Crystal record: NaMn5O8 (Pmna)

The starting structure is that of LiGa5O8 (Pmna), with Ga replaced by Mn, and Li replaced by Na.

Method
VASP relaxed the atoms and the lattice in PBE+U, with PBE PAW potentials (O, Na_pv, Mn_pv), a 520 eV cutoff, Gaussian smearing of 0.05 eV, U = 3.9 eV on Mn d and 4×4×3 k-points along the computed cell's own vectors. r2SCAN was run once at that geometry, with no U, from the same starting spins. The spins are collinear and spin–orbit coupling is left out, so no moment has an orbital part. An atom's moment is the part within a sphere round it, so the atoms' moments needn't add up to the cell's. In a test, such moments on V to Ni lay typically 0.2 to 0.4 μB from measured ordered moments. In a test, a search of spin orders like the one below ended with antiparallel spins for three in four known antiferromagnets, and with parallel ones for seven in eight ferromagnets.

Computing times, on virtual CPUs of a shared Intel Xeon server
Method | k-points | Work | Runs | Total CPU time
PBE+U (VASP) | 4×4×3 | 1 cell of 28 atoms, relaxed | 6 | 5.3 h
r2SCAN (VASP) | 4×4×3 | 1 cell of 28 atoms, fixed geometry | 1 | 1.8 h
A total includes any relaxation, mostly from another method's geometry, and further runs for band edges, spin states, other properties or references, whose cells and meshes can differ.

In a metal, r2SCAN tends to overstate moments. The PBE+U formation energy is against the pure elements, each relaxed by the same method but with no U on Mn. It includes the fitted corrections of Wang et al. (2021) that the Materials Project uses: −0.687 eV for each O and −1.668 eV for each Mn. In a test on known compounds, such values lay typically 0.05 eV per atom from measured enthalpies, and over 0.18 in one case of ten. It doesn't show whether the crystal is stable against other compounds.

Structure
The crystal is orthorhombic (Pmna). Its 28-atom cell in JSON:
{"lattice_angstrom": [[6.152, 0.0, 0.0], [0.0, 6.2387, 0.0], [0.0, 0.0, 8.4084]], "species": ["O", "O", "O", "O", "O", "O", "O", "O", "O", "O", "O", "O", "O", "O", "O", "O", "Na", "Na", "Mn", "Mn", "Mn", "Mn", "Mn", "Mn", "Mn", "Mn", "Mn", "Mn"], "fractional": [[0.0, 0.9942, 0.7332], [0.7268, 0.216, 0.021], [0.5, 0.4446, 0.2745], [0.2268, 0.784, 0.521], [0.5, 0.5554, 0.7255], [0.7732, 0.216, 0.479], [0.0, 0.0058, 0.2668], [0.2732, 0.784, 0.979], [0.2268, 0.216, 0.479], [0.5, 0.9942, 0.7668], [0.7268, 0.784, 0.979], [0.0, 0.4446, 0.2255], [0.2732, 0.216, 0.021], [0.0, 0.5554, 0.7745], [0.7732, 0.784, 0.521], [0.5, 0.0058, 0.2332], [0.5, 0.5, 0.0], [0.0, 0.5, 0.5], [0.0, 0.7393, 0.1146], [0.0, 0.0, 0.5], [0.75, 0.2368, 0.25], [0.25, 0.7632, 0.75], [0.0, 0.2607, 0.8854], [0.5, 0.7393, 0.3854], [0.75, 0.7632, 0.75], [0.25, 0.2368, 0.25], [0.5, 0.0, 0.0], [0.5, 0.2607, 0.6146]]}

Spin moments in μB, in the same order of atoms:
PBE+U: −0.08 −0.07 −0.08 −0.07 −0.08 −0.07 −0.08 −0.07 −0.07 −0.08 −0.07 −0.08 −0.07 −0.08 −0.07 −0.08 0.00 0.00 4.52 3.38 3.76 3.76 4.52 4.52 3.76 3.76 3.38 4.52
r2SCAN: 0.01 0.01 0.01 0.01 0.01 0.01 0.01 0.01 0.01 0.01 0.01 0.01 0.01 0.01 0.01 0.01 0.00 0.00 4.39 3.19 3.57 3.57 4.39 4.39 3.57 3.57 3.19 4.39

Results
Net spin moment of the 28-atom cell: PBE+U gives 40.00 μB, r2SCAN gives 40.00 μB
Formation energy: PBE+U gives −1.970 eV/atom
Volume: PBE+U gives 11.53 Å³ per atom

In PBE+U the state given has parallel spins, and no gap or one of under 0.1 eV. Its spins started with sizes of 5 μB on Mn. The crystal was first relaxed from a start with parallel spins, and two other patterns of signs were then tried at that geometry. The first state is the one given. The nearest other had antiparallel spins that don't cancel, with a net moment of 12.00 μB for this cell, and lay 56 meV per atom of Mn above it. An order that wasn't tried may lie lower. The relaxation kept the symmetry of the atoms and their starting spins. Any distortions of under 0.02 Å were then averaged out.